Relaxed structures: Mo4S5SeTe2

Biaxial strain was applied to Mo4S5SeTe2 in the (100) plane. Positive strain is tensile. Indices refer to the conventional cell of the ordered crystal (Cm). The atoms and the rest of the lattice relaxed, so that the only stress is the imposed one.

Mo4S5SeTe2 (Cm), -1.5% biaxial strain in the (100) plane, relaxed in rev-vdW-DF2 (Quantum ESPRESSO):
{"group": "Cm", "cell": {"a": 26.97, "b": 3.23, "c": 5.56, "beta": 101.0}, "sites": [["Mo", "2a", 0.1255, 0, 0.461], ["Mo", "2a", 0.1255, 0.5, 0.9826], ["Mo", "2a", 0.3732, 0, 0.0248], ["Mo", "2a", 0.3736, 0.5, 0.5303], ["S", "2a", 0.0663, 0.5, 0.2514], ["S", "2a", 0.1848, 0.5, 0.3612], ["S", "2a", 0.3143, 0, 0.6373], ["S", "2a", 0.3156, 0.5, 0.1421], ["S", "2a", 0.4318, 0, 0.7492], ["Se", "2a", 0.4384, 0.5, 0.2527], ["Te", "2a", 0.0525, 0, 0.7363], ["Te", "2a", 0.1985, 0, 0.8711]]}

Mo4S5SeTe2 (Cm), -0.75% biaxial strain in the (100) plane, relaxed in rev-vdW-DF2 (Quantum ESPRESSO):
{"group": "Cm", "cell": {"a": 26.857, "b": 3.254, "c": 5.602, "beta": 101.16}, "sites": [["Mo", "2a", 0.1255, 0, 0.4599], ["Mo", "2a", 0.1255, 0.5, 0.9837], ["Mo", "2a", 0.3731, 0, 0.0246], ["Mo", "2a", 0.3736, 0.5, 0.5306], ["S", "2a", 0.0663, 0.5, 0.2513], ["S", "2a", 0.1849, 0.5, 0.3614], ["S", "2a", 0.3143, 0, 0.6373], ["S", "2a", 0.3157, 0.5, 0.1421], ["S", "2a", 0.4318, 0, 0.7493], ["Se", "2a", 0.4384, 0.5, 0.2528], ["Te", "2a", 0.0528, 0, 0.7362], ["Te", "2a", 0.1983, 0, 0.8708]]}

Mo4S5SeTe2 (Cm), +0.75% biaxial strain in the (100) plane, relaxed in rev-vdW-DF2 (Quantum ESPRESSO):
{"group": "Cm", "cell": {"a": 26.67, "b": 3.303, "c": 5.687, "beta": 101.44}, "sites": [["Mo", "2a", 0.1264, 0, 0.4686], ["Mo", "2a", 0.1268, 0.5, 0.9754], ["Mo", "2a", 0.3745, 0, 0.0146], ["Mo", "2a", 0.3745, 0.5, 0.5426], ["S", "2a", 0.0683, 0.5, 0.2502], ["S", "2a", 0.1842, 0, 0.8574], ["S", "2a", 0.1856, 0.5, 0.3624], ["S", "2a", 0.3151, 0, 0.6385], ["S", "2a", 0.4338, 0, 0.7491], ["Se", "2a", 0.0618, 0, 0.7468], ["Te", "2a", 0.3023, 0.5, 0.1301], ["Te", "2a", 0.4467, 0.5, 0.2641]]}

Mo4S5SeTe2 (Cm), +1.5% biaxial strain in the (100) plane, relaxed in rev-vdW-DF2 (Quantum ESPRESSO):
{"group": "Cm", "cell": {"a": 26.587, "b": 3.328, "c": 5.729, "beta": 101.58}, "sites": [["Mo", "2a", 0.1264, 0, 0.4683], ["Mo", "2a", 0.1269, 0.5, 0.9755], ["Mo", "2a", 0.3745, 0, 0.0137], ["Mo", "2a", 0.3745, 0.5, 0.5437], ["S", "2a", 0.0684, 0.5, 0.25], ["S", "2a", 0.1841, 0, 0.8573], ["S", "2a", 0.1856, 0.5, 0.3624], ["S", "2a", 0.3151, 0, 0.6385], ["S", "2a", 0.4338, 0, 0.7492], ["Se", "2a", 0.0619, 0, 0.7467], ["Te", "2a", 0.3025, 0.5, 0.1305], ["Te", "2a", 0.4464, 0.5, 0.2642]]}

Mo4S5SeTe2 (Cm), +1.5% biaxial strain in the (100) plane, other dimensions held, relaxed in rev-vdW-DF2 (Quantum ESPRESSO):
{"group": "Cm", "cell": {"a": 26.76, "b": 3.328, "c": 5.729, "beta": 101.47}, "sites": [["Mo", "2a", 0.1265, 0, 0.4684], ["Mo", "2a", 0.1268, 0.5, 0.9756], ["Mo", "2a", 0.3745, 0, 0.0137], ["Mo", "2a", 0.3745, 0.5, 0.5435], ["S", "2a", 0.0688, 0.5, 0.2507], ["S", "2a", 0.1837, 0, 0.857], ["S", "2a", 0.1852, 0.5, 0.3618], ["S", "2a", 0.3155, 0, 0.639], ["S", "2a", 0.4334, 0, 0.7486], ["Se", "2a", 0.0623, 0, 0.7472], ["Te", "2a", 0.3029, 0.5, 0.131], ["Te", "2a", 0.446, 0.5, 0.2635]]}
